Crystal record: IrCuZn4Si2 (P-6m2)

IrCuZn4Si2 was modelled from IrRhZn4Si2 (P-6m2) by replacing Rh by Cu.

Method
Our DFT code relaxed the cell in PBEsol, with our DFT code's soft PAW datasets, plane waves to 420 eV, Gaussian smearing of 0.1 eV. A copy was also relaxed with the machine-learned potential PET-OMAD-S, mBEEF (VASP) and LDA (GPAW).

Computing times, on virtual CPUs of a shared AMD EPYC server
Method | k-points | One run
PBEsol (our DFT code) | 11×11×5 | 35 s on 1 CPU
LDA (GPAW) | 11×11×5 | not given
r2SCAN (our DFT code) | 11×11×5 | 55 s on 1 CPU
mBEEF (VASP) | 11×11×5 | not given
HSE06 (our DFT code) | 9×9×4 | 44 s on 6 CPUs
HSEsol (our DFT code) | 9×9×4 | 41 s on 6 CPUs
PET-OMAD-S | n/a | under 1 s on 1 CPU
One run is the wall time to compute the 8-atom cell from scratch, at fixed geometry with those k-points, plus any analysis of its bands, orbitals and charges, which differs between methods.

mBEEF is a meta-GGA that was fitted to molecules, solids and adsorption together. The density of states is a broadened average over interpolated bands, and can be 20% or more from the value at the Fermi level itself.

Structure
The crystal is hexagonal (P-6m2). Its primitive cell in POSCAR format:
IrCuZn4Si2
1.0
4.0731 0 0
-2.0365 3.5274 0
0 0 7.8929
Si Zn Cu Ir
2 4 1 1
Direct
0.6667 0.3333 0
0.6667 0.3333 0.5
0 0 0.323
0 0 0.677
0.3333 0.6667 0.1702
0.3333 0.6667 0.8298
0 0 0
0.3333 0.6667 0.5

Properties
Property | Method and value
Formation energy (eV/atom) | PBEsol gives −0.149, PET-OMAD-S gives −0.162, mBEEF gives −0.098, LDA gives −0.141
Volume per atom (Å³) | PBEsol gives 14.17, PET-OMAD-S gives 14.24, mBEEF gives 14.26, LDA gives 13.76
Bulk modulus (GPa) | PBEsol gives 138, PET-OMAD-S gives 128
Density of states at E_F (states/eV per atom) | PBEsol gives 0.29, mBEEF gives 0.26, LDA gives 0.28
Shear modulus (GPa) | PBEsol gives 37, PET-OMAD-S gives 37
Debye temperature from elasticity (K) | PBEsol gives 293, PET-OMAD-S gives 290
Highest phonon at Γ (cm⁻¹) | PBEsol gives 392, PET-OMAD-S gives 400

It has no band gap in PBEsol. It has none in HSE06 or HSEsol either.

Stability
At 0 K, PET-OMAD-S finds no imaginary vibration in a supercell of 32 atoms.